Sr4In2PN (Amm2)

The starting structure is that of Ca2AuN (Cmcm), with half of the N replaced by P and Ca replaced by Sr and Au replaced by In in one ordered arrangement.

Structure relaxed by PBE in a DFT program. Relaxed separately: the machine-learned potential PET-OMat-S.

Computing times, on virtual CPUs of a shared Intel Xeon (Granite Rapids) server
Method | k-points | One run
PBE | 9×7×9 | 2.3 min on 1 CPU
r2SCAN+SOC | 9×7×9 | 12 min on 6 CPUs
PET-OMat-S | n/a | under 1 s on 1 CPU
One run is the wall time to compute the 8-atom cell from scratch, at fixed geometry with those k-points, plus any analysis of its bands, orbitals and charges, which differs between methods.

The density of states is a broadened average over interpolated bands, and can be 20% or more from the value at the Fermi level itself. The formation energy's elemental references include orthorhombic P.

The crystal is orthorhombic (Amm2). Its primitive cell in extended XYZ format, in Å:
8
Lattice="0 -3.9248 0 5.5653 0 0 0 1.9624 11.1746" pbc="T T T"
N 2.783 0 4.262
P 0 -1.962 6.858
Sr 0 0 9.004
Sr 2.783 -1.962 2.553
Sr 0 0 4.573
Sr 2.783 -1.962 6.05
In 2.783 -1.962 10.492
In 0 0 0.905

Property | Method and value
Formation energy (eV/atom) | PBE gives −0.567, PET-OMat-S gives −0.588
Volume per atom (Å³) | PBE gives 30.51, PET-OMat-S gives 30.65
Bulk modulus (GPa) | PBE gives 27, PET-OMat-S gives 29
Density of states at E_F (states/eV per atom) | PBE gives 0.50
Shear modulus (GPa) | PBE gives 14, PET-OMat-S gives 14
Debye temperature from elasticity (K) | PBE gives 196, PET-OMat-S gives 193
Highest phonon at Γ (cm⁻¹) | PBE gives 333, PET-OMat-S gives 340

It has no band gap in PBE, and the states at the Fermi level are mainly In p and P p.

At 0 K, PBE finds no imaginary vibration at the zone centre, though PET-OMat-S finds it unstable, with imaginary vibration in a supercell of 64 atoms (down to 37i cm⁻¹).